Crystal record: Y3MnAl3Ge2 (P-62m)

The starting structure is a calculated one from the Alexandria database (agm002133920).

The geometry is from PBEsol (VASP, 500 eV cutoff) under symmetry constraints. Values from the machine-learned potential SevenNet-0 follow a separate relaxation.

Computing times, on virtual CPUs of a shared Intel Xeon server
Method | k-points | One run
PBEsol (VASP) | 6×6×8 | not given
MS2 (GPAW) | 6×6×8 | 5.8 min on 8 CPUs
SevenNet-0 | n/a | under 1 s on 1 CPU
PBEsol+DMFT (w2dynamics) | 10×6×6 | not given
One run is the wall time to compute the 9-atom cell from scratch, at fixed geometry with those k-points, plus any analysis of its bands, orbitals and charges, which differs between methods. DMFT's k-points and times are for primitive cells, which can have fewer atoms, and one run covers its bands and all the iterations of its loop.

The formation energy's elemental references include antiferromagnetic fcc Mn. The anisotropy is the energy with the spins across an axis, as a mean over such directions, less that with them along it. Here that axis is the crystal's main axis of symmetry. It is the spin-orbit part alone, with no dipolar or shape energy, for a perfectly ordered crystal at 0 K, from the magnetic force theorem on a finer k-mesh than the one listed (in the first method, 11×11×16). In tests on 17 metals, PBEsol gave the measured sign for 16, but came within a factor of two for only 10. The spins were started parallel, and another order may lie lower.

The crystal is hexagonal (P-62m). Its primitive cell in extended XYZ format, in Å:
9
Lattice="6.8891 0 0 -3.4445 5.9661 0 0 0 4.1704" pbc="T T T"
Al 5.3 0 2.085
Al 0.795 1.376 2.085
Al -2.65 4.59 2.085
Mn 0 0 0
Ge 0 3.977 2.085
Ge 3.445 1.989 2.085
Y 2.83 0 0
Y 2.03 3.515 0
Y -1.415 2.451 0

At 0 K, SevenNet-0 finds no imaginary vibration in a supercell of 72 atoms.

Property | Method and value
Formation energy (eV/atom) | PBEsol gives −0.680, SevenNet-0 gives −0.669
Spin moment per atom (μB) | PBEsol gives 0.18
Volume per atom (Å³) | PBEsol gives 19.05, SevenNet-0 gives 19.78
Magnetocrystalline anisotropy (positive for an easy axis), in meV/atom | PBEsol gives −0.030

It has no band gap in PBEsol, and the states at the Fermi level are mainly Mn d and Y d. r2SCAN-L in the program VASP has no result, as it failed a test of convergence. OFR2 in the program VASP has no result, as it failed a test of convergence. Dynamical mean-field theory (PBEsol+DMFT in w2dynamics; U = 6 eV and J = 0.76 eV on Mn d) describes the paramagnet at 600 K. Such results depend on U and J. The paramagnet is a metal whose carriers scatter strongly off the large moments of Mn, so no mass enhancement is given. It has unscreened d moments of up to 2.2 μB.